Relaxed structures: Cr3Ni5

One point defect at a time was put into Cr3Ni5: Cr vacancy (next to 4 Cr and 8 Ni); Cr vacancy (next to 2 Cr and 10 Ni); Ni vacancy (site 1 of 3). The perfect cell has 32 atoms. Its lattice was held, and the atoms relaxed.

Cr3Ni5 (Cmmm), spin-polarized, relaxed in r2SCAN (doubtful):
{"group": "Cmmm", "cell": {"a": 7.116, "b": 7.226, "c": 3.535}, "sites": [["Cr", "2a", 0, 0, 0], ["Cr", "4h", 0.248, 0.5, 0.5], ["Ni", "2b", 0, 0.5, 0], ["Ni", "4e", 0.25, 0.25, 0], ["Ni", "4j", 0, 0.2538, 0.5]]}

Cr3Ni5 (Cmmm), spin-polarized, relaxed in r2SCAN+rVV10 (doubtful):
{"group": "Cmmm", "cell": {"a": 7.083, "b": 7.203, "c": 3.519}, "sites": [["Cr", "2a", 0, 0, 0], ["Cr", "4h", 0.2483, 0.5, 0.5], ["Ni", "2b", 0, 0.5, 0], ["Ni", "4e", 0.25, 0.25, 0], ["Ni", "4j", 0, 0.2538, 0.5]]}

A neutral Cr vacancy (next to 4 Cr and 8 Ni) in Cr3Ni5 (Cmmm), 32-atom cell, spin-polarized, relaxed in r2SCAN (doubtful):
{"group": "Immm", "cell": {"a": 7.116, "b": 7.226, "c": 14.142}, "sites": [["Cr", "2c", 0, 0, 0.5], ["Cr", "4i", 0, 0, 0.2507], ["Cr", "8m", 0.2394, 0.5, 0.1301], ["Cr", "8m", 0.2394, 0, 0.1193], ["Ni", "2b", 0, 0.5, 0.5], ["Ni", "2d", 0, 0.5, 0], ["Ni", "4j", 0, 0.5, 0.2566], ["Ni", "8k", 0.25, 0.25, 0.25], ["Ni", "8l", 0, 0.2495, 0.377], ["Ni", "8l", 0, 0.2557, 0.1258], ["Ni", "8n", 0.2468, 0.2577, 0]]}

A neutral Cr vacancy (next to 4 Cr and 8 Ni) in Cr3Ni5 (Cmmm), 32-atom cell, spin-polarized, relaxed in PBEsol (doubtful):
{"group": "Immm", "cell": {"a": 6.953, "b": 7.202, "c": 13.747}, "sites": [["Cr", "2c", 0, 0, 0.5], ["Cr", "4i", 0, 0, 0.2496], ["Cr", "8m", 0.2367, 0, 0.1227], ["Cr", "8m", 0.2442, 0, 0.3747], ["Ni", "2b", 0, 0.5, 0.5], ["Ni", "2d", 0, 0.5, 0], ["Ni", "4j", 0, 0.5, 0.2531], ["Ni", "8k", 0.25, 0.25, 0.25], ["Ni", "8l", 0, 0.255, 0.3757], ["Ni", "8l", 0, 0.2557, 0.1249], ["Ni", "8n", 0.2462, 0.247, 0]]}

A neutral Cr vacancy (next to 4 Cr and 8 Ni) in Cr3Ni5 (Cmmm), 32-atom cell, spin-polarized, relaxed in r2SCAN+rVV10 (doubtful):
{"group": "Immm", "cell": {"a": 7.083, "b": 7.203, "c": 14.076}, "sites": [["Cr", "2c", 0, 0, 0.5], ["Cr", "4i", 0, 0, 0.2507], ["Cr", "8m", 0.2388, 0, 0.1192], ["Cr", "8m", 0.2398, 0.5, 0.1301], ["Ni", "2b", 0, 0.5, 0.5], ["Ni", "2d", 0, 0.5, 0], ["Ni", "4j", 0, 0.5, 0.2566], ["Ni", "8k", 0.25, 0.25, 0.25], ["Ni", "8l", 0, 0.2496, 0.377], ["Ni", "8l", 0, 0.2556, 0.1257], ["Ni", "8n", 0.2467, 0.2575, 0]]}

A neutral Cr vacancy (next to 2 Cr and 10 Ni) in Cr3Ni5 (Cmmm), 32-atom cell, spin-polarized, relaxed in r2SCAN:
{"group": "Imm2", "cell": {"a": 7.226, "b": 14.142, "c": 7.116}, "sites": [["Cr", "2a", 0, 0, 0.2621], ["Cr", "2a", 0, 0, 0.7363], ["Cr", "2b", 0, 0.5, 0.7344], ["Cr", "4d", 0, 0.1253, 0.9975], ["Cr", "4d", 0, 0.2488, 0.2655], ["Cr", "4d", 0, 0.2559, 0.7355], ["Cr", "4d", 0, 0.3861, 0.0247], ["Ni", "4c", 0.2443, 0, 0.9927], ["Ni", "4c", 0.2485, 0, 0.4986], ["Ni", "4d", 0, 0.126, 0.502], ["Ni", "4d", 0, 0.3793, 0.4882], ["Ni", "8e", 0.2407, 0.2513, 0.0015], ["Ni", "8e", 0.2451, 0.1252, 0.7521], ["Ni", "8e", 0.2489, 0.3761, 0.7495]]}

A neutral Cr vacancy (next to 2 Cr and 10 Ni) in Cr3Ni5 (Cmmm), 32-atom cell, spin-polarized, relaxed in PBEsol (doubtful):
{"group": "Imm2", "cell": {"a": 7.202, "b": 13.747, "c": 6.953}, "sites": [["Cr", "2a", 0, 0, 0.2428], ["Cr", "2a", 0, 0, 0.755], ["Cr", "2b", 0, 0.5, 0.7533], ["Cr", "4d", 0, 0.1251, 0.0026], ["Cr", "4d", 0, 0.2509, 0.2457], ["Cr", "4d", 0, 0.2529, 0.7559], ["Cr", "4d", 0, 0.3779, 0.0033], ["Ni", "4c", 0.2444, 0, 0.5023], ["Ni", "4c", 0.2488, 0.5, 0.5007], ["Ni", "4d", 0, 0.1251, 0.4998], ["Ni", "4d", 0, 0.3774, 0.4934], ["Ni", "8e", 0.2471, 0.2507, 0.5001], ["Ni", "8e", 0.2476, 0.1248, 0.749], ["Ni", "8e", 0.2496, 0.3753, 0.75]]}

A neutral Cr vacancy (next to 2 Cr and 10 Ni) in Cr3Ni5 (Cmmm), 32-atom cell, spin-polarized, relaxed in r2SCAN+rVV10:
{"group": "Imm2", "cell": {"a": 7.203, "b": 14.076, "c": 7.083}, "sites": [["Cr", "2a", 0, 0, 0.7352], ["Cr", "2b", 0, 0.5, 0.2611], ["Cr", "2b", 0, 0.5, 0.7377], ["Cr", "4d", 0, 0.1137, 0.0247], ["Cr", "4d", 0, 0.2438, 0.7366], ["Cr", "4d", 0, 0.2512, 0.2645], ["Cr", "4d", 0, 0.3747, 0.9974], ["Ni", "4c", 0.2444, 0.5, 0.9931], ["Ni", "4c", 0.2484, 0.5, 0.4991], ["Ni", "4d", 0, 0.1206, 0.4876], ["Ni", "4d", 0, 0.374, 0.502], ["Ni", "8e", 0.241, 0.2488, 0.0012], ["Ni", "8e", 0.245, 0.3748, 0.752], ["Ni", "8e", 0.249, 0.124, 0.7495]]}

A neutral Ni vacancy (site 1 of 3) in Cr3Ni5 (Cmmm), 32-atom cell, spin-polarized, relaxed in r2SCAN (doubtful):
{"group": "Immm", "cell": {"a": 7.116, "b": 7.226, "c": 14.142}, "sites": [["Cr", "2a", 0, 0, 0], ["Cr", "2c", 0, 0, 0.5], ["Cr", "4i", 0, 0, 0.2434], ["Cr", "8m", 0.2255, 0.5, 0.3867], ["Cr", "8m", 0.24, 0.5, 0.1243], ["Ni", "2d", 0, 0.5, 0], ["Ni", "4j", 0, 0.5, 0.252], ["Ni", "8k", 0.25, 0.25, 0.25], ["Ni", "8l", 0, 0.2376, 0.3737], ["Ni", "8l", 0, 0.2482, 0.125], ["Ni", "8n", 0.2483, 0.2594, 0]]}

A neutral Ni vacancy (site 1 of 3) in Cr3Ni5 (Cmmm), 32-atom cell, spin-polarized, relaxed in PBEsol (doubtful):
{"group": "Immm", "cell": {"a": 6.953, "b": 7.202, "c": 13.747}, "sites": [["Cr", "2a", 0, 0, 0], ["Cr", "2c", 0, 0, 0.5], ["Cr", "4i", 0, 0, 0.2449], ["Cr", "8m", 0.2441, 0.5, 0.3809], ["Cr", "8m", 0.247, 0, 0.374], ["Ni", "2d", 0, 0.5, 0], ["Ni", "4j", 0, 0.5, 0.2513], ["Ni", "8k", 0.25, 0.25, 0.25], ["Ni", "8l", 0, 0.2504, 0.376], ["Ni", "8l", 0, 0.2541, 0.125], ["Ni", "8n", 0.2495, 0.2553, 0]]}

A neutral Ni vacancy (site 1 of 3) in Cr3Ni5 (Cmmm), 32-atom cell, spin-polarized, relaxed in r2SCAN+rVV10 (doubtful):
{"group": "Immm", "cell": {"a": 7.083, "b": 7.203, "c": 14.076}, "sites": [["Cr", "2a", 0, 0, 0], ["Cr", "2c", 0, 0, 0.5], ["Cr", "4i", 0, 0, 0.2437], ["Cr", "8m", 0.2257, 0.5, 0.3868], ["Cr", "8m", 0.2403, 0.5, 0.1243], ["Ni", "2d", 0, 0.5, 0], ["Ni", "4j", 0, 0.5, 0.2519], ["Ni", "8k", 0.25, 0.25, 0.25], ["Ni", "8l", 0, 0.2381, 0.3737], ["Ni", "8l", 0, 0.2482, 0.125], ["Ni", "8n", 0.2486, 0.2591, 0]]}
